Relaxed structures: Rb2PdF3Cl

In Rb2PdF3Cl, every Cl atom was replaced by Br or I. Each began in the structure of Rb2PdF3Cl, and the atoms and the lattice relaxed within its symmetry.

Rb2PdF3Cl (Amm2), relaxed in optB88-vdW (VASP):
{"group": "Amm2", "cell": {"a": 3.809, "b": 9.969, "c": 8.088}, "sites": [["Cl", "2b", 0.5, 0, 0.5586], ["F", "2b", 0.5, 0, 0.0238], ["F", "4e", 0.5, 0.2, 0.2661], ["Pd", "2b", 0.5, 0, 0.2751], ["Rb", "4d", 0, 0.2154, 0.9968]]}

Rb2PdF3Br (Amm2), relaxed in optB88-vdW (CP2K):
{"group": "Amm2", "cell": {"a": 3.888, "b": 10.315, "c": 7.863}, "sites": [["Br", "2b", 0.5, 0, 0.5869], ["F", "2b", 0.5, 0, 0.0136], ["F", "4e", 0.5, 0.1945, 0.2664], ["Pd", "2b", 0.5, 0, 0.2758], ["Rb", "4d", 0, 0.2055, 0.9872]]}

Rb2PdF3I (Amm2), relaxed in optB88-vdW (VASP):
{"group": "Amm2", "cell": {"a": 3.933, "b": 10.578, "c": 7.807}, "sites": [["F", "2b", 0.5, 0, 0.011], ["F", "4e", 0.5, 0.1892, 0.2653], ["I", "2b", 0.5, 0, 0.6061], ["Pd", "2b", 0.5, 0, 0.2763], ["Rb", "4d", 0, 0.1982, 0.9797]]}
